Relaxed structures: SiO2

In SiO2, a fraction x of the Si atoms was replaced by Ge. Every composition used one cell of 12 atoms with 4 of these sites, and the atoms and the lattice relaxed.

Si3GeO8 (Immm), relaxed in LDA (VASP):
{"group": "Immm", "cell": {"a": 5.449, "b": 5.944, "c": 5.988}, "sites": [["Ge", "2c", 0, 0, 0.5], ["O", "4i", 0, 0, 0.1887], ["O", "4j", 0, 0.5, 0.3083], ["O", "8n", 0.2388, 0.3014, 0], ["Si", "2d", 0, 0.5, 0], ["Si", "4e", 0.2494, 0, 0]]}

SiGe3O8 (Immm), relaxed in LDA (VASP):
{"group": "Immm", "cell": {"a": 5.648, "b": 6.112, "c": 6.13}, "sites": [["Ge", "2a", 0, 0, 0], ["Ge", "4f", 0.25, 0.5, 0], ["O", "4g", 0, 0.3032, 0], ["O", "4h", 0, 0.2003, 0.5], ["O", "8m", 0.2383, 0.5, 0.31], ["Si", "2b", 0, 0.5, 0.5]]}
